Relaxed structures: Ge6S3SeTe2

One point defect at a time was put into Ge6S3SeTe2: S vacancy (5-fold site); Ge-on-S antisite (5-fold site); Se-on-Te antisite (site 1 of 2). The perfect cell has 24 atoms. Its lattice was held, and the atoms relaxed.

A neutral S vacancy (5-fold site) in Ge6S3SeTe2 (P1), 24-atom cell, relaxed in PBEsol:
23
Lattice="0.0122 7.8832 -0.0158 2.398 -3.9241 -6.8547 -10.0721 -1.9869 0.2317" pbc="T T T"
Ge 2.143 0.014 -6.814
Ge -4.578 -0.178 -6.619
Ge -4.593 -3.768 -6.463
S -6.734 0.151 -5.036
Te 0.141 4.008 -4.948
Se -3.409 1.873 -4.763
S -6.662 -4.01 -4.65
Te 0.091 0.006 -4.715
Se -3.384 -2.108 -4.619
Ge -2.203 3.799 -3.681
Ge -5.679 1.991 -3.447
Ge -8.529 0.041 -3.345
Ge -5.495 -2.108 -3.133
Ge -8.577 3.982 -3.061
Ge -2.32 0.426 -2.89
Ge -2.014 2.632 -1.461
Te -4.529 3.777 -1.377
Te -4.632 -0.027 -1.319
S -1.088 5.857 -1.25
S -7.842 -2.27 -1.076
S -7.989 1.916 -0.97
Ge -3.162 5.921 0.013
Ge -9.919 5.685 0.148

A neutral Ge-on-S antisite (5-fold site) in Ge6S3SeTe2 (P1), 24-atom cell, relaxed in PBEsol:
24
Lattice="0.0122 7.8832 -0.0158 2.398 -3.9241 -6.8547 -10.0721 -1.9869 0.2317" pbc="T T T"
Ge -4.478 -3.854 -6.58
Ge -4.556 0.001 -6.516
S -6.627 -4.025 -4.883
S -6.529 -0.003 -4.92
Se -3.338 -1.999 -4.753
Te 0.206 -0.011 -4.842
Te 0.178 3.94 -4.81
Se -3.277 1.974 -4.749
Ge -5.586 -1.92 -3.597
Ge -5.573 1.912 -3.556
Ge -2.127 0.161 -3.256
Ge -8.483 3.917 -3.236
Ge -2.203 3.889 -3.237
Ge -8.934 -0.015 -2.865
Ge -1.04 1.978 -1.566
Te -4.584 -0.04 -1.473
Te -4.563 3.939 -1.466
S -1 5.888 -1.385
S -7.884 -2.018 -0.986
S -7.857 1.979 -1.036
Ge 0.028 3.962 -0.173
Ge -3.181 1.977 -0.123
Ge -3.067 5.89 -0.101
Ge -10.002 -1.924 0.105

A neutral Se-on-Te antisite (site 1 of 2) in Ge6S3SeTe2 (P1), 24-atom cell, relaxed in PBEsol:
24
Lattice="0.0122 7.8832 -0.0158 2.398 -3.9241 -6.8547 -10.0721 -1.9869 0.2317" pbc="T T T"
Ge -4.527 -3.901 -6.667
Ge -4.5 0.096 -6.63
S -6.67 -4.08 -4.903
S -6.64 -0.013 -4.829
Te 0.168 -0.012 -4.817
Se -3.309 1.94 -4.763
Se -3.316 -1.963 -4.707
Se 0.18 3.937 -4.728
Ge -5.546 -1.897 -3.482
Ge -5.536 1.954 -3.53
Ge -2.228 0.052 -3.318
Ge -8.568 3.813 -3.277
Ge -8.597 0.093 -3.227
Ge -2.063 4.043 -3.231
Te -4.593 -0.046 -1.464
S -1.102 5.766 -1.482
S -1.088 1.98 -1.393
Te -4.533 3.904 -1.428
S -7.896 1.946 -1.083
S -7.945 -1.955 -1.036
Ge 0.043 3.967 -0.118
Ge -3.09 5.879 -0.082
Ge -3.105 1.955 -0.033
Ge -10.014 -1.861 0.225
